Relaxed structures: Ge7Si

In Ge7Si, one Si atom in 4 was replaced by Al or P. All runs used one cell of 32 atoms, in which the atoms and the lattice relaxed.

Ge7Si (R3m), relaxed in AM05 (VASP):
{"group": "R3m", "cell": {"a": 4.01, "c": 39.189}, "sites": [["Ge", "3a", 0, 0, 0.1886], ["Ge", "3a", 0, 0, 0.4378], ["Ge", "3a", 0, 0, 0.5007], ["Ge", "3a", 0, 0, 0.6871], ["Ge", "3a", 0, 0, 0.7501], ["Ge", "3a", 0, 0, 0.9363], ["Ge", "3a", 0, 0, 0.9994], ["Si", "3a", 0, 0, 0.25]]}

Ge7Si (R3m), relaxed in LDA (CP2K):
{"group": "R3m", "cell": {"a": 3.936, "c": 38.479}, "sites": [["Ge", "3a", 0, 0, 0.1884], ["Ge", "3a", 0, 0, 0.4378], ["Ge", "3a", 0, 0, 0.5006], ["Ge", "3a", 0, 0, 0.6872], ["Ge", "3a", 0, 0, 0.7501], ["Ge", "3a", 0, 0, 0.9365], ["Ge", "3a", 0, 0, 0.9995], ["Si", "3a", 0, 0, 0.25]]}

Al substituting for Si in Ge7Si (R3m), 1 in 4, relaxed in PBE (GPAW):
{"group": "R3m", "cell": {"a": 8.11, "c": 39.803}, "sites": [["Al", "3a", 0, 0, 0.7502], ["Ge", "3a", 0, 0, 0.0009], ["Ge", "3a", 0, 0, 0.188], ["Ge", "3a", 0, 0, 0.2498], ["Ge", "3a", 0, 0, 0.436], ["Ge", "3a", 0, 0, 0.499], ["Ge", "3a", 0, 0, 0.6883], ["Ge", "3a", 0, 0, 0.9381], ["Ge", "9b", 0, 0.5, 0.2498], ["Ge", "9b", 0.0012, 0.5006, 0.9379], ["Ge", "9b", 0.167, 0.3341, 0.0224], ["Ge", "9b", 0.1671, 0.3342, 0.5204], ["Ge", "9b", 0.1673, 0.3345, 0.3336], ["Ge", "9b", 0.1679, 0.3358, 0.7698], ["Ge", "9b", 0.1682, 0.3365, 0.8322], ["Si", "9b", 0.0034, 0.5017, 0.7505]]}

Al substituting for Si in Ge7Si (R3m), 1 in 4, relaxed in AM05 (VASP):
{"group": "R3m", "cell": {"a": 8.028, "c": 39.408}, "sites": [["Al", "3a", 0, 0, 0.2502], ["Ge", "3a", 0, 0, 0.1881], ["Ge", "3a", 0, 0, 0.4381], ["Ge", "3a", 0, 0, 0.5009], ["Ge", "3a", 0, 0, 0.6881], ["Ge", "3a", 0, 0, 0.7499], ["Ge", "3a", 0, 0, 0.9361], ["Ge", "3a", 0, 0, 0.999], ["Ge", "9b", 0.0001, 0.5, 0.7498], ["Ge", "9b", 0.0012, 0.5006, 0.4379], ["Ge", "9b", 0.167, 0.3341, 0.5224], ["Ge", "9b", 0.1671, 0.3341, 0.0204], ["Ge", "9b", 0.1672, 0.3344, 0.8336], ["Ge", "9b", 0.1681, 0.3362, 0.2699], ["Ge", "9b", 0.1682, 0.3364, 0.3322], ["Si", "9b", 0.0032, 0.5016, 0.2505]]}

Al substituting for Si in Ge7Si (R3m), 1 in 4, relaxed in LDA (CP2K):
{"group": "R3m", "cell": {"a": 7.879, "c": 38.682}, "sites": [["Al", "3a", 0, 0, 0.7501], ["Ge", "3a", 0, 0, 0.0007], ["Ge", "3a", 0, 0, 0.1882], ["Ge", "3a", 0, 0, 0.2499], ["Ge", "3a", 0, 0, 0.4363], ["Ge", "3a", 0, 0, 0.4991], ["Ge", "3a", 0, 0, 0.688], ["Ge", "3a", 0, 0, 0.938], ["Ge", "9b", 0.0001, 0.5, 0.2498], ["Ge", "9b", 0.0013, 0.5006, 0.9378], ["Ge", "9b", 0.167, 0.334, 0.5205], ["Ge", "9b", 0.167, 0.3341, 0.0221], ["Ge", "9b", 0.1672, 0.3344, 0.3334], ["Ge", "9b", 0.1679, 0.3358, 0.7702], ["Ge", "9b", 0.1682, 0.3364, 0.8325], ["Si", "9b", 0.0032, 0.5016, 0.7504]]}

P substituting for Si in Ge7Si (R3m), 1 in 4, relaxed in PBE (GPAW):
{"group": "R3m", "cell": {"a": 8.131, "c": 39.674}, "sites": [["Ge", "3a", 0, 0, 0.0624], ["Ge", "3a", 0, 0, 0.3114], ["Ge", "3a", 0, 0, 0.5005], ["Ge", "3a", 0, 0, 0.5636], ["Ge", "3a", 0, 0, 0.7498], ["Ge", "3a", 0, 0, 0.8134], ["Ge", "3a", 0, 0, 0.9995], ["Ge", "9b", 0.0007, 0.5003, 0.0621], ["Ge", "9b", 0.0034, 0.5017, 0.5636], ["Ge", "9b", 0.1668, 0.3335, 0.0831], ["Ge", "9b", 0.1671, 0.3341, 0.146], ["Ge", "9b", 0.1671, 0.3342, 0.6449], ["Ge", "9b", 0.1673, 0.3346, 0.3323], ["Ge", "9b", 0.1676, 0.3353, 0.8337], ["P", "3a", 0, 0, 0.2501], ["Si", "9b", 0.0025, 0.5012, 0.2505]]}

P substituting for Si in Ge7Si (R3m), 1 in 4, relaxed in AM05 (VASP):
{"group": "R3m", "cell": {"a": 8.047, "c": 39.259}, "sites": [["Ge", "3a", 0, 0, 0.0005], ["Ge", "3a", 0, 0, 0.1866], ["Ge", "3a", 0, 0, 0.2501], ["Ge", "3a", 0, 0, 0.4364], ["Ge", "3a", 0, 0, 0.4995], ["Ge", "3a", 0, 0, 0.6887], ["Ge", "3a", 0, 0, 0.9376], ["Ge", "9b", 0.0002, 0.5001, 0.2502], ["Ge", "9b", 0.0008, 0.5004, 0.1873], ["Ge", "9b", 0.0009, 0.5004, 0.6884], ["Ge", "9b", 0.0011, 0.5006, 0.001], ["Ge", "9b", 0.0019, 0.5009, 0.4996], ["Ge", "9b", 0.167, 0.334, 0.2712], ["Ge", "9b", 0.1683, 0.3367, 0.7697], ["P", "3a", 0, 0, 0.75], ["Si", "9b", 0.1678, 0.3357, 0.0829]]}

P substituting for Si in Ge7Si (R3m), 1 in 4, relaxed in r2SCAN (VASP):
{"group": "R3m", "cell": {"a": 8.009, "c": 39.116}, "sites": [["Ge", "3a", 0, 0, 0.0004], ["Ge", "3a", 0, 0, 0.1868], ["Ge", "3a", 0, 0, 0.2502], ["Ge", "3a", 0, 0, 0.4365], ["Ge", "3a", 0, 0, 0.4995], ["Ge", "3a", 0, 0, 0.6888], ["Ge", "3a", 0, 0, 0.9376], ["Ge", "9b", 0.0002, 0.5001, 0.2501], ["Ge", "9b", 0.0005, 0.5002, 0.1872], ["Ge", "9b", 0.0007, 0.5004, 0.6884], ["Ge", "9b", 0.0008, 0.5004, 0.001], ["Ge", "9b", 0.0014, 0.5007, 0.4995], ["Ge", "9b", 0.167, 0.334, 0.2712], ["Ge", "9b", 0.1686, 0.3372, 0.7697], ["P", "3a", 0, 0, 0.75], ["Si", "9b", 0.1676, 0.3352, 0.0829]]}

P substituting for Si in Ge7Si (R3m), 1 in 4, relaxed in LDA (CP2K):
{"group": "R3m", "cell": {"a": 7.885, "c": 38.492}, "sites": [["Ge", "3a", 0, 0, 0.0004], ["Ge", "3a", 0, 0, 0.1868], ["Ge", "3a", 0, 0, 0.2502], ["Ge", "3a", 0, 0, 0.4365], ["Ge", "3a", 0, 0, 0.4995], ["Ge", "3a", 0, 0, 0.6887], ["Ge", "3a", 0, 0, 0.9375], ["Ge", "9b", 0.0003, 0.5001, 0.2501], ["Ge", "9b", 0.0004, 0.5002, 0.1873], ["Ge", "9b", 0.0007, 0.5004, 0.6883], ["Ge", "9b", 0.0007, 0.5004, 0.001], ["Ge", "9b", 0.0015, 0.5007, 0.4996], ["Ge", "9b", 0.167, 0.334, 0.2712], ["Ge", "9b", 0.1687, 0.3373, 0.7698], ["P", "3a", 0, 0, 0.7501], ["Si", "9b", 0.1676, 0.3351, 0.0829]]}
